Relaxed structures: NaHCN2

One point defect at a time was put into NaHCN2: N-on-C antisite; N vacancy (3-fold site); O interstitial. The perfect cell has 40 atoms. Its lattice was held, and the atoms relaxed.

NaHCN2 (Pbcm), relaxed in r2SCAN+rVV10:
{"group": "Pbcm", "cell": {"a": 3.417, "b": 10.376, "c": 6.347}, "sites": [["C", "4d", 0.1949, 0.0493, 0.25], ["H", "4d", 0.1793, 0.0867, 0.75], ["N", "4d", 0.115, 0.5702, 0.75], ["N", "4d", 0.2961, 0.1592, 0.25], ["Na", "4c", 0.2289, 0.75, 0]]}

A neutral N-on-C antisite in NaHCN2 (Pbcm), 40-atom cell, spin-polarized, relaxed in HSE06:
40
Lattice="-7.0838 0 0 3.5419 0 6.5436 0 10.3787 0" pbc="T T T"
Na -4.462 2.568 0
Na -0.832 2.589 0.015
Na -2.634 7.805 0.007
N -3.973 0.749 1.626
N -0.431 0.749 1.646
H -2.97 0.919 1.615
N -2.509 3.55 1.614
C -2.824 4.693 1.622
C 0.717 4.693 1.65
N -3.077 5.937 1.633
N 0.465 5.937 1.639
H -4.078 6.118 1.622
H -0.536 6.118 1.65
N -4.555 8.744 1.616
C -4.234 9.885 1.621
H 0.572 0.919 1.657
N -6.051 3.55 1.657
N -1.013 8.744 1.656
C -0.692 9.885 1.651
Na -4.374 2.589 3.256
Na -0.92 2.568 3.271
Na -2.662 7.804 3.288
Na 0.908 7.805 3.265
C -2.88 0.519 4.908
N 0.388 0.605 4.908
N 1.222 1.465 4.908
N -2.558 1.661 4.908
H -3.011 4.252 4.908
H 0.589 4.264 4.908
N -4.011 4.434 4.908
N -0.417 4.417 4.908
C -4.258 5.68 4.908
C -0.688 5.661 4.908
N -1.012 6.801 4.908
N 2.514 6.823 4.908
H -0.541 9.397 4.908
H -4.172 9.526 4.908
N -3.16 9.66 4.908
N 0.437 9.684 4.908
Na -2.662 7.804 6.528

A neutral N-on-C antisite in NaHCN2 (Pbcm), 40-atom cell, spin-polarized, relaxed in PBEsol:
40
Lattice="-6.8844 0 0 3.4422 0 6.4822 0 10.3761 0" pbc="T T T"
Na -0.787 2.584 0.013
Na -2.582 7.784 0.017
N -3.825 0.736 1.61
N -0.383 0.736 1.631
H -2.813 0.928 1.614
H 0.629 0.928 1.627
N -5.877 3.522 1.645
N -2.435 3.522 1.597
C -2.769 4.674 1.609
C 0.673 4.674 1.632
N -3.025 5.921 1.625
N 0.417 5.921 1.616
H -4.036 6.122 1.611
H -0.594 6.122 1.63
N -4.426 8.716 1.59
C -4.088 9.866 1.601
C -0.646 9.866 1.641
N -0.984 8.716 1.651
Na -4.229 2.584 3.228
Na -0.849 2.572 3.246
Na 0.86 7.784 3.224
Na -2.628 7.813 3.264
C -2.834 0.534 4.862
N 0.345 0.608 4.862
N 1.134 1.525 4.862
N -2.478 1.681 4.862
H -2.846 4.227 4.862
H 0.627 4.268 4.862
N -3.856 4.43 4.862
N -0.388 4.454 4.862
C -4.108 5.679 4.862
C -0.646 5.703 4.862
N 2.444 6.83 4.862
N -0.972 6.857 4.862
H -0.529 9.347 4.862
H -4.17 9.543 4.862
N -3.14 9.675 4.862
N 0.448 9.686 4.862
Na -0.849 2.572 6.477
Na -2.628 7.813 6.459

A neutral N-on-C antisite in NaHCN2 (Pbcm), 40-atom cell, spin-polarized, relaxed in r2SCAN:
40
Lattice="-6.9229 0 0 3.4614 0 6.4232 0 10.3933 0" pbc="T T T"
Na -0.772 2.596 0.015
Na -2.623 7.809 0.008
N -3.86 0.728 1.602
N -0.398 0.728 1.61
H -2.855 0.9 1.601
H 0.606 0.9 1.611
N -5.902 3.535 1.631
N -2.44 3.535 1.581
C -2.771 4.68 1.591
C 0.69 4.68 1.62
N -3.029 5.924 1.605
N 0.432 5.924 1.607
H -4.032 6.105 1.596
H -0.571 6.105 1.616
N -4.461 8.737 1.585
N -1 8.737 1.627
C -4.126 9.88 1.593
C -0.664 9.88 1.618
Na -4.233 2.596 3.197
Na -0.838 2.567 3.215
Na -2.652 7.817 3.228
Na 0.838 7.809 3.204
C -2.829 0.538 4.817
N 0.352 0.626 4.817
N 1.176 1.508 4.817
N -2.493 1.682 4.817
H -2.885 4.277 4.817
H 0.611 4.291 4.817
N -3.887 4.459 4.817
N -0.396 4.453 4.817
C -4.143 5.704 4.817
C -0.662 5.697 4.817
N -0.992 6.842 4.817
N 2.448 6.847 4.817
H -0.556 9.417 4.817
H -4.132 9.562 4.817
N -3.116 9.694 4.817
N 0.422 9.715 4.817
Na -0.838 2.567 6.419
Na -2.652 7.817 6.407

A neutral N-on-C antisite in NaHCN2 (Pbcm), 40-atom cell, spin-polarized, relaxed in r2SCAN+rVV10:
40
Lattice="-6.8343 0 0 3.4171 0 6.3468 0 10.3764 0" pbc="T T T"
Na -0.75 2.592 0.015
Na -2.604 7.794 0.008
N -3.797 0.729 1.584
N -0.38 0.729 1.59
H -2.79 0.896 1.587
H 0.627 0.896 1.586
N -5.818 3.53 1.611
N -2.401 3.53 1.563
C -2.738 4.674 1.573
C 0.679 4.674 1.6
N -3.002 5.916 1.588
N 0.415 5.916 1.586
H -4.007 6.094 1.577
H -0.59 6.094 1.597
N -4.412 8.723 1.563
N -0.995 8.723 1.61
C -4.069 9.865 1.574
C -0.652 9.865 1.6
Na -4.167 2.592 3.159
Na -0.807 2.564 3.179
Na -2.634 7.806 3.19
Na 0.813 7.794 3.165
C -2.798 0.537 4.76
N 0.341 0.62 4.76
N 1.162 1.504 4.76
N -2.452 1.678 4.76
H -2.822 4.268 4.76
H 0.63 4.288 4.76
N -3.826 4.448 4.76
N -0.379 4.447 4.76
C -4.086 5.692 4.76
C -0.651 5.69 4.76
N -0.986 6.834 4.76
N 2.412 6.835 4.76
H -0.568 9.394 4.76
H -4.113 9.553 4.76
N -3.095 9.679 4.76
N 0.411 9.693 4.76
Na -0.807 2.564 6.341
Na -2.634 7.806 6.33

A neutral N vacancy (3-fold site) in NaHCN2 (Pbcm), 40-atom cell, spin-polarized, relaxed in HSE06:
39
Lattice="-7.0838 0 0 3.5419 0 6.5436 0 10.3787 0" pbc="T T T"
Na -4.59 2.614 0.012
Na -6.191 7.597 0.12
N -2.611 3.466 1.524
C -2.883 4.618 1.522
N -3.095 5.872 1.519
H -4.091 6.076 1.547
N -4.053 0.701 1.617
H -3.062 0.924 1.612
N -4.514 8.672 1.606
C -4.252 9.83 1.609
N -0.511 0.701 1.655
H 0.48 0.924 1.66
N 0.931 3.466 1.748
C 0.659 4.618 1.75
H -0.549 6.076 1.725
N -0.972 8.672 1.666
C -0.711 9.83 1.662
N 0.447 5.872 1.752
Na -2.649 7.597 3.151
Na -4.581 2.395 3.298
Na -1.048 2.614 3.259
Na 0.927 7.864 3.336
C 1.118 0.593 4.908
C -2.158 0.933 4.908
N -2.871 1.94 4.908
H -3.443 3.996 4.908
H 0.604 4.337 4.908
N -4.355 4.451 4.908
N -0.411 4.464 4.908
C -4.32 5.713 4.908
C -0.698 5.699 4.908
N -1.02 6.845 4.908
N -4.384 6.902 4.908
H -1.65 9.346 4.908
H -3.39 9.648 4.908
N 1.023 9.81 4.908
N -2.43 9.98 4.908
Na 2.503 2.395 6.518
Na 0.927 7.864 6.479

A neutral N vacancy (3-fold site) in NaHCN2 (Pbcm), 40-atom cell, spin-polarized, relaxed in r2SCAN:
39
Lattice="-6.9229 0 0 3.4614 0 6.4232 0 10.3933 0" pbc="T T T"
Na -6.102 7.642 0.116
N -2.556 3.464 1.531
C -2.839 4.62 1.518
N -3.053 5.873 1.503
H -4.051 6.08 1.515
N -3.93 0.696 1.602
N -0.469 0.696 1.61
H -2.934 0.911 1.601
H 0.527 0.911 1.611
N -4.43 8.683 1.58
N -0.968 8.683 1.631
C -4.144 9.842 1.59
C -0.683 9.842 1.621
N 0.906 3.464 1.681
C 0.622 4.62 1.694
N 0.408 5.873 1.709
H -0.59 6.08 1.696
Na -2.641 7.642 3.096
Na -4.418 2.452 3.219
Na -0.964 2.578 3.214
Na 0.857 7.894 3.28
C 1.041 0.657 4.817
C -2.093 0.861 4.817
N -2.771 1.898 4.817
H -3.25 4.056 4.817
H 0.607 4.352 4.817
N -4.185 4.467 4.817
N -0.408 4.489 4.817
C -4.211 5.732 4.817
C -0.685 5.727 4.817
N -1.008 6.879 4.817
N 2.583 6.92 4.817
H -1.643 9.271 4.817
H -3.38 9.621 4.817
N -2.408 9.927 4.817
N 1.009 9.88 4.817
Na 2.505 2.452 6.416
Na -0.964 2.578 6.421
Na 0.857 7.894 6.354

A neutral N vacancy (3-fold site) in NaHCN2 (Pbcm), 40-atom cell, spin-polarized, relaxed in r2SCAN+rVV10:
39
Lattice="-6.8343 0 0 3.4171 0 6.3468 0 10.3764 0" pbc="T T T"
Na -6.041 7.643 0.113
N -2.518 3.463 1.526
C -2.808 4.618 1.509
N -3.029 5.87 1.488
H -4.029 6.071 1.499
N -3.862 0.701 1.589
N -0.445 0.701 1.584
H -2.864 0.91 1.601
H 0.554 0.91 1.573
N -5.935 3.463 1.647
N -4.382 8.676 1.562
N -0.965 8.676 1.611
C -4.086 9.832 1.576
C -0.669 9.832 1.598
C 0.609 4.618 1.665
N 0.388 5.87 1.685
H -0.612 6.071 1.674
Na -2.624 7.643 3.061
Na -4.349 2.464 3.178
Na -0.928 2.56 3.183
Na 0.829 7.884 3.242
C 1.011 0.67 4.76
C -2.063 0.828 4.76
N -2.724 1.875 4.76
H -3.161 4.062 4.76
H 0.613 4.343 4.76
N -4.104 4.456 4.76
N -0.402 4.479 4.76
C -4.152 5.721 4.76
C -0.68 5.716 4.76
N -1.004 6.869 4.76
N 2.531 6.907 4.76
H -1.639 9.216 4.76
H -3.376 9.59 4.76
N -2.397 9.881 4.76
N 1.002 9.874 4.76
Na 2.485 2.464 6.342
Na -0.928 2.56 6.337
Na 0.829 7.884 6.278

A neutral O interstitial in NaHCN2 (Pbcm), 40-atom cell, relaxed in HSE06:
41
Lattice="-7.0838 0 0 3.5419 0 6.5436 0 10.3787 0" pbc="T T T"
Na -2.55 7.712 0.085
N -0.287 5.751 0.823
C 0.434 4.69 1.031
N -6.022 3.737 1.284
N -2.575 3.408 1.472
H -1.074 5.872 1.467
N -4.085 0.81 1.607
N -0.396 0.796 1.643
H 0.611 0.937 1.603
H -3.102 1.058 1.648
C -2.848 4.555 1.633
N -4.533 8.779 1.646
C -4.268 9.934 1.631
C -0.691 9.939 1.739
N -3.065 5.79 1.761
N -1.039 8.812 1.829
H -3.775 5.951 2.503
Na -4.476 2.748 3.207
Na 0.876 7.826 3.234
Na -1.004 2.632 3.261
Na -2.706 7.812 3.325
O -4.604 6.497 4.016
N -0.273 4.482 4.712
N 0.973 1.602 4.779
N -4.084 4.441 4.827
H 0.744 4.363 4.757
C -0.578 5.712 4.778
N -0.909 6.851 4.83
H -0.436 9.322 4.843
C 0.719 0.448 4.852
C -2.88 0.508 4.879
N -2.534 1.641 4.882
H -4.171 9.486 4.903
N 0.543 9.572 4.949
N -3.167 9.651 4.887
C -4.233 5.75 5.003
H -3.445 4.087 5.529
N 3.06 6.467 6.143
Na -0.803 2.634 6.37
Na -2.376 8.028 6.442
Na 2.515 2.373 6.455

A neutral O interstitial in NaHCN2 (Pbcm), 40-atom cell, relaxed in PBEsol:
41
Lattice="-6.8844 0 0 3.4422 0 6.4822 0 10.3761 0" pbc="T T T"
Na -2.535 7.721 0.092
N -0.314 5.771 0.839
C 0.38 4.685 1.042
N -5.883 3.716 1.325
N -2.524 3.332 1.464
H -1.16 5.879 1.463
N -4.023 0.81 1.582
N -0.3 0.791 1.631
H 0.722 0.949 1.612
H -3.059 1.168 1.623
N -4.348 8.742 1.61
C -4.127 9.92 1.601
C -2.764 4.495 1.656
C -0.607 9.933 1.707
N -2.935 5.738 1.818
N -0.974 8.793 1.772
H -3.636 5.935 2.613
Na 0.84 7.781 3.147
Na -4.356 2.737 3.189
Na -0.918 2.651 3.221
Na -2.604 7.842 3.275
O -4.438 6.471 3.923
N 0.914 1.624 4.727
N -0.221 4.518 4.702
C -2.844 0.524 4.789
C 0.678 0.451 4.78
N -2.478 1.664 4.807
N -3.947 4.419 4.791
H 0.811 4.381 4.756
C -0.536 5.748 4.762
N -0.887 6.898 4.809
H -0.422 9.243 4.754
H -4.164 9.489 4.772
N -3.146 9.664 4.784
N 0.55 9.563 4.857
C -4.098 5.735 4.95
H -3.324 4.065 5.526
N 2.937 6.47 6.086
Na -0.806 2.66 6.289
Na 2.471 2.334 6.403
Na -2.392 8.1 6.395

A neutral O interstitial in NaHCN2 (Pbcm), 40-atom cell, relaxed in r2SCAN:
41
Lattice="-6.9229 0 0 3.4614 0 6.4232 0 10.3933 0" pbc="T T T"
Na -2.581 7.7 0.077
N -0.206 5.797 0.901
C 0.445 4.681 1.079
N -5.886 3.694 1.318
N -2.473 3.443 1.407
H 0.618 0.921 1.543
N -3.914 0.797 1.552
N -0.39 0.774 1.561
H -2.92 1.014 1.573
C -2.785 4.583 1.584
H -0.982 5.928 1.558
C -4.137 9.943 1.612
N -3.046 5.81 1.73
N -4.446 8.794 1.662
C -0.684 9.932 1.671
N -1.042 8.802 1.769
H -3.766 5.936 2.474
Na -4.28 2.723 3.129
Na -0.901 2.645 3.151
Na 0.775 7.828 3.177
Na -2.712 7.797 3.264
O -4.604 6.454 3.962
N 0.976 1.615 4.634
N -0.285 4.499 4.637
C 0.68 0.466 4.729
N -3.887 4.435 4.74
H 0.733 4.389 4.66
C -0.604 5.727 4.71
C -2.816 0.508 4.764
N -2.445 1.638 4.758
N -0.961 6.864 4.771
H -0.522 9.389 4.756
H -4.13 9.518 4.793
N 0.467 9.612 4.848
N -3.122 9.668 4.782
C -4.145 5.728 4.939
H -3.191 4.128 5.412
N 2.933 6.47 6.07
Na -0.749 2.623 6.246
Na 2.526 2.424 6.28
Na -2.404 8.068 6.383

A neutral O interstitial in NaHCN2 (Pbcm), 40-atom cell, relaxed in r2SCAN+rVV10:
41
Lattice="-6.8343 0 0 3.4171 0 6.3468 0 10.3764 0" pbc="T T T"
Na -2.575 7.685 0.062
N -0.18 5.801 0.935
C 0.457 4.673 1.105
N -5.796 3.679 1.337
N -2.422 3.453 1.378
N -3.835 0.796 1.528
N -0.376 0.773 1.531
H 0.634 0.917 1.532
H -2.837 1 1.544
C -2.757 4.587 1.55
H -0.955 5.928 1.596
C -4.075 9.929 1.595
C -0.678 9.916 1.64
N -3.045 5.809 1.692
N -4.4 8.784 1.654
N -1.045 8.789 1.734
H -3.762 5.92 2.444
Na -0.864 2.646 3.099
Na -4.193 2.712 3.089
Na 0.736 7.804 3.129
Na -2.704 7.772 3.218
O -4.582 6.425 3.925
N 0.979 1.608 4.567
H 0.736 4.384 4.608
N -0.284 4.486 4.59
C -2.782 0.504 4.695
C 0.663 0.464 4.662
N -2.399 1.631 4.693
N -3.795 4.426 4.689
C -0.613 5.711 4.658
N -0.978 6.846 4.713
H -0.562 9.389 4.674
H -4.109 9.509 4.709
N -3.099 9.651 4.71
N 0.43 9.596 4.781
C -4.091 5.709 4.897
H -3.08 4.135 5.348
N 2.879 6.454 6.025
Na 2.522 2.435 6.194
Na -0.725 2.609 6.172
Na -2.397 8.068 6.314
